Orthorhombic RuTiV2O8 from first principles

This crystal was built from HfTiV2O8 (C222; itself made from TiO2 by substitution) by replacing Hf by Ru.

Method
PBEsol: plane-wave DFT (VASP), gave the structure
SevenNet-0: machine-learned potential, relaxed for itself
r2SCAN: meta-GGA DFT (VASP), at the PBEsol geometry

Computing times, on virtual CPUs of a shared server
Method | k-points | One run
PBEsol (VASP) | 7×7×6 | 1.8 min on 4 CPUs
r2SCAN (VASP) | 7×7×6 | 4.1 min on 4 CPUs
SevenNet-0 | n/a | under 1 s on 1 CPU
One run is the wall time to compute the 12-atom cell from scratch, at fixed geometry with those k-points, plus any analysis of its bands, orbitals and charges, which differs between methods.

A machine-learned potential finds that this structure, once disturbed, distorts and gains at least 9 meV per atom. The density of states is a broadened average over interpolated bands, and can be 20% or more from the value at the Fermi level itself.

Structure
The crystal is orthorhombic (C222). Its primitive cell in POSCAR format:
RuTiV2O8
1.0
0 -2.6798 -4.5757
0 -2.6798 4.5757
-5.361 0 0
O Ti V Ru
8 1 2 1
Direct
0.7034 0.7906 0.7478
0.2177 0.7823 0
0.2966 0.2094 0.7478
0.7823 0.2177 0
0.2094 0.2966 0.2522
0.7182 0.2818 0.5
0.7906 0.7034 0.2522
0.2818 0.7182 0.5
0.5 0.5 0.5
0.5 0 0.7475
0 0.5 0.2525
0 0 0

Properties
Formation energy (eV/atom): PBEsol gives −2.194
Volume per atom (Å³): PBEsol gives 10.96, SevenNet-0 gives 11.67
Density of states within 0.4 eV of E_F (states/eV per atom): PBEsol gives 0.72, r2SCAN gives 0.64

It has no band gap in PBEsol, and the states at the Fermi level are mainly V d and Ru d.

Stability
At 0 K, SevenNet-0 finds it unstable, with imaginary vibration at the zone centre (down to 149i cm⁻¹).